Relaxed structures: Sc3In2Al2N7

Biaxial strain was applied to Sc3In2Al2N7 in the (0001) plane. Positive strain is tensile. Indices refer to the conventional cell of the ordered crystal (R-3m). The atoms and the rest of the lattice relaxed, so that the only stress is the imposed one.

Sc3In2Al2N7 (R-3m), relaxed in HSE06:
{"group": "R-3m", "cell": {"a": 3.119, "c": 53.595}, "sites": [["Al", "6c", 0, 0, 0.4273], ["In", "6c", 0, 0, 0.141], ["N", "3b", 0, 0, 0.5], ["N", "6c", 0, 0, 0.073], ["N", "6c", 0, 0, 0.2188], ["N", "6c", 0, 0, 0.3577], ["Sc", "3a", 0, 0, 0], ["Sc", "6c", 0, 0, 0.2846]]}

Sc3In2Al2N7 (R-3m), relaxed in PBE0:
{"group": "R-3m", "cell": {"a": 3.119, "c": 53.592}, "sites": [["Al", "6c", 0, 0, 0.4273], ["In", "6c", 0, 0, 0.141], ["N", "3b", 0, 0, 0.5], ["N", "6c", 0, 0, 0.073], ["N", "6c", 0, 0, 0.2188], ["N", "6c", 0, 0, 0.3577], ["Sc", "3a", 0, 0, 0], ["Sc", "6c", 0, 0, 0.2846]]}

Sc3In2Al2N7 (R-3m), -2% biaxial strain in the (0001) plane, relaxed in HSE06:
{"group": "R-3m", "cell": {"a": 3.057, "c": 54.025}, "sites": [["Al", "6c", 0, 0, 0.4272], ["In", "6c", 0, 0, 0.1409], ["N", "3b", 0, 0, 0.5], ["N", "6c", 0, 0, 0.073], ["N", "6c", 0, 0, 0.2189], ["N", "6c", 0, 0, 0.3577], ["Sc", "3a", 0, 0, 0], ["Sc", "6c", 0, 0, 0.2846]]}

Sc3In2Al2N7 (R-3m), -2% biaxial strain in the (0001) plane, relaxed in PBEsol:
{"group": "R-3m", "cell": {"a": 3.055, "c": 54.04}, "sites": [["Al", "6c", 0, 0, 0.4269], ["In", "6c", 0, 0, 0.1408], ["N", "3b", 0, 0, 0.5], ["N", "6c", 0, 0, 0.0727], ["N", "6c", 0, 0, 0.2193], ["N", "6c", 0, 0, 0.3576], ["Sc", "3a", 0, 0, 0], ["Sc", "6c", 0, 0, 0.2848]]}

Sc3In2Al2N7 (R-3m), -2% biaxial strain in the (0001) plane, relaxed in r2SCAN:
{"group": "R-3m", "cell": {"a": 3.064, "c": 54.202}, "sites": [["Al", "6c", 0, 0, 0.4272], ["In", "6c", 0, 0, 0.1409], ["N", "3b", 0, 0, 0.5], ["N", "6c", 0, 0, 0.0731], ["N", "6c", 0, 0, 0.2191], ["N", "6c", 0, 0, 0.3577], ["Sc", "3a", 0, 0, 0], ["Sc", "6c", 0, 0, 0.2846]]}

Sc3In2Al2N7 (R-3m), -2% biaxial strain in the (0001) plane, relaxed in PBE0:
{"group": "R-3m", "cell": {"a": 3.056, "c": 54.023}, "sites": [["Al", "6c", 0, 0, 0.4272], ["In", "6c", 0, 0, 0.1409], ["N", "3b", 0, 0, 0.5], ["N", "6c", 0, 0, 0.073], ["N", "6c", 0, 0, 0.2189], ["N", "6c", 0, 0, 0.3577], ["Sc", "3a", 0, 0, 0], ["Sc", "6c", 0, 0, 0.2846]]}

Sc3In2Al2N7 (R-3m), -1% biaxial strain in the (0001) plane, relaxed in HSE06:
{"group": "R-3m", "cell": {"a": 3.088, "c": 53.809}, "sites": [["Al", "6c", 0, 0, 0.4273], ["In", "6c", 0, 0, 0.141], ["N", "3b", 0, 0, 0.5], ["N", "6c", 0, 0, 0.073], ["N", "6c", 0, 0, 0.2189], ["N", "6c", 0, 0, 0.3577], ["Sc", "3a", 0, 0, 0], ["Sc", "6c", 0, 0, 0.2846]]}

Sc3In2Al2N7 (R-3m), -1% biaxial strain in the (0001) plane, relaxed in PBEsol:
{"group": "R-3m", "cell": {"a": 3.086, "c": 53.805}, "sites": [["Al", "6c", 0, 0, 0.4269], ["In", "6c", 0, 0, 0.1408], ["N", "3b", 0, 0, 0.5], ["N", "6c", 0, 0, 0.0727], ["N", "6c", 0, 0, 0.2193], ["N", "6c", 0, 0, 0.3576], ["Sc", "3a", 0, 0, 0], ["Sc", "6c", 0, 0, 0.2848]]}

Sc3In2Al2N7 (R-3m), -1% biaxial strain in the (0001) plane, relaxed in r2SCAN:
{"group": "R-3m", "cell": {"a": 3.095, "c": 53.984}, "sites": [["Al", "6c", 0, 0, 0.4272], ["In", "6c", 0, 0, 0.1409], ["N", "3b", 0, 0, 0.5], ["N", "6c", 0, 0, 0.073], ["N", "6c", 0, 0, 0.219], ["N", "6c", 0, 0, 0.3577], ["Sc", "3a", 0, 0, 0], ["Sc", "6c", 0, 0, 0.2846]]}

Sc3In2Al2N7 (R-3m), -1% biaxial strain in the (0001) plane, relaxed in PBE0:
{"group": "R-3m", "cell": {"a": 3.088, "c": 53.807}, "sites": [["Al", "6c", 0, 0, 0.4273], ["In", "6c", 0, 0, 0.141], ["N", "3b", 0, 0, 0.5], ["N", "6c", 0, 0, 0.073], ["N", "6c", 0, 0, 0.2188], ["N", "6c", 0, 0, 0.3577], ["Sc", "3a", 0, 0, 0], ["Sc", "6c", 0, 0, 0.2846]]}

Sc3In2Al2N7 (R-3m), +1% biaxial strain in the (0001) plane, relaxed in HSE06:
{"group": "R-3m", "cell": {"a": 3.15, "c": 53.383}, "sites": [["Al", "6c", 0, 0, 0.4273], ["In", "6c", 0, 0, 0.141], ["N", "3b", 0, 0, 0.5], ["N", "6c", 0, 0, 0.073], ["N", "6c", 0, 0, 0.2187], ["N", "6c", 0, 0, 0.3577], ["Sc", "3a", 0, 0, 0], ["Sc", "6c", 0, 0, 0.2846]]}

Sc3In2Al2N7 (R-3m), +1% biaxial strain in the (0001) plane, relaxed in PBEsol:
{"group": "R-3m", "cell": {"a": 3.148, "c": 53.34}, "sites": [["Al", "6c", 0, 0, 0.4269], ["In", "6c", 0, 0, 0.1409], ["N", "3b", 0, 0, 0.5], ["N", "6c", 0, 0, 0.0726], ["N", "6c", 0, 0, 0.2192], ["N", "6c", 0, 0, 0.3576], ["Sc", "3a", 0, 0, 0], ["Sc", "6c", 0, 0, 0.2849]]}

Sc3In2Al2N7 (R-3m), +1% biaxial strain in the (0001) plane, relaxed in r2SCAN:
{"group": "R-3m", "cell": {"a": 3.158, "c": 53.554}, "sites": [["Al", "6c", 0, 0, 0.4272], ["In", "6c", 0, 0, 0.141], ["N", "3b", 0, 0, 0.5], ["N", "6c", 0, 0, 0.073], ["N", "6c", 0, 0, 0.2189], ["N", "6c", 0, 0, 0.3577], ["Sc", "3a", 0, 0, 0], ["Sc", "6c", 0, 0, 0.2846]]}

Sc3In2Al2N7 (R-3m), +1% biaxial strain in the (0001) plane, relaxed in PBE0:
{"group": "R-3m", "cell": {"a": 3.15, "c": 53.38}, "sites": [["Al", "6c", 0, 0, 0.4273], ["In", "6c", 0, 0, 0.141], ["N", "3b", 0, 0, 0.5], ["N", "6c", 0, 0, 0.073], ["N", "6c", 0, 0, 0.2187], ["N", "6c", 0, 0, 0.3577], ["Sc", "3a", 0, 0, 0], ["Sc", "6c", 0, 0, 0.2846]]}

Sc3In2Al2N7 (R-3m), +2% biaxial strain in the (0001) plane, relaxed in HSE06:
{"group": "R-3m", "cell": {"a": 3.181, "c": 53.172}, "sites": [["Al", "6c", 0, 0, 0.4273], ["In", "6c", 0, 0, 0.1411], ["N", "3b", 0, 0, 0.5], ["N", "6c", 0, 0, 0.0729], ["N", "6c", 0, 0, 0.2187], ["N", "6c", 0, 0, 0.3577], ["Sc", "3a", 0, 0, 0], ["Sc", "6c", 0, 0, 0.2846]]}

Sc3In2Al2N7 (R-3m), +2% biaxial strain in the (0001) plane, relaxed in PBEsol:
{"group": "R-3m", "cell": {"a": 3.179, "c": 53.109}, "sites": [["Al", "6c", 0, 0, 0.4269], ["In", "6c", 0, 0, 0.1409], ["N", "3b", 0, 0, 0.5], ["N", "6c", 0, 0, 0.0726], ["N", "6c", 0, 0, 0.2191], ["N", "6c", 0, 0, 0.3576], ["Sc", "3a", 0, 0, 0], ["Sc", "6c", 0, 0, 0.2849]]}

Sc3In2Al2N7 (R-3m), +2% biaxial strain in the (0001) plane, relaxed in r2SCAN:
{"group": "R-3m", "cell": {"a": 3.189, "c": 53.342}, "sites": [["Al", "6c", 0, 0, 0.4272], ["In", "6c", 0, 0, 0.141], ["N", "3b", 0, 0, 0.5], ["N", "6c", 0, 0, 0.0729], ["N", "6c", 0, 0, 0.2188], ["N", "6c", 0, 0, 0.3577], ["Sc", "3a", 0, 0, 0], ["Sc", "6c", 0, 0, 0.2846]]}

Sc3In2Al2N7 (R-3m), +2% biaxial strain in the (0001) plane, relaxed in PBE0:
{"group": "R-3m", "cell": {"a": 3.181, "c": 53.168}, "sites": [["Al", "6c", 0, 0, 0.4273], ["In", "6c", 0, 0, 0.1411], ["N", "3b", 0, 0, 0.5], ["N", "6c", 0, 0, 0.0729], ["N", "6c", 0, 0, 0.2186], ["N", "6c", 0, 0, 0.3577], ["Sc", "3a", 0, 0, 0], ["Sc", "6c", 0, 0, 0.2846]]}

Sc3In2Al2N7 (R-3m), +2% biaxial strain in the (0001) plane, other dimensions held, relaxed in HSE06:
{"group": "R-3m", "cell": {"a": 3.181, "c": 53.595}, "sites": [["Al", "6c", 0, 0, 0.4273], ["In", "6c", 0, 0, 0.1411], ["N", "3b", 0, 0, 0.5], ["N", "6c", 0, 0, 0.0729], ["N", "6c", 0, 0, 0.2187], ["N", "6c", 0, 0, 0.3577], ["Sc", "3a", 0, 0, 0], ["Sc", "6c", 0, 0, 0.2846]]}

Sc3In2Al2N7 (R-3m), +2% biaxial strain in the (0001) plane, other dimensions held, relaxed in PBEsol:
{"group": "R-3m", "cell": {"a": 3.179, "c": 53.572}, "sites": [["Al", "6c", 0, 0, 0.4269], ["In", "6c", 0, 0, 0.1409], ["N", "3b", 0, 0, 0.5], ["N", "6c", 0, 0, 0.0725], ["N", "6c", 0, 0, 0.2191], ["N", "6c", 0, 0, 0.3575], ["Sc", "3a", 0, 0, 0], ["Sc", "6c", 0, 0, 0.2849]]}

Sc3In2Al2N7 (R-3m), +2% biaxial strain in the (0001) plane, other dimensions held, relaxed in r2SCAN:
{"group": "R-3m", "cell": {"a": 3.189, "c": 53.768}, "sites": [["Al", "6c", 0, 0, 0.4272], ["In", "6c", 0, 0, 0.141], ["N", "3b", 0, 0, 0.5], ["N", "6c", 0, 0, 0.0729], ["N", "6c", 0, 0, 0.2188], ["N", "6c", 0, 0, 0.3576], ["Sc", "3a", 0, 0, 0], ["Sc", "6c", 0, 0, 0.2847]]}

Sc3In2Al2N7 (R-3m), +2% biaxial strain in the (0001) plane, other dimensions held, relaxed in PBE0:
{"group": "R-3m", "cell": {"a": 3.181, "c": 53.592}, "sites": [["Al", "6c", 0, 0, 0.4273], ["In", "6c", 0, 0, 0.1411], ["N", "3b", 0, 0, 0.5], ["N", "6c", 0, 0, 0.0729], ["N", "6c", 0, 0, 0.2186], ["N", "6c", 0, 0, 0.3577], ["Sc", "3a", 0, 0, 0], ["Sc", "6c", 0, 0, 0.2846]]}
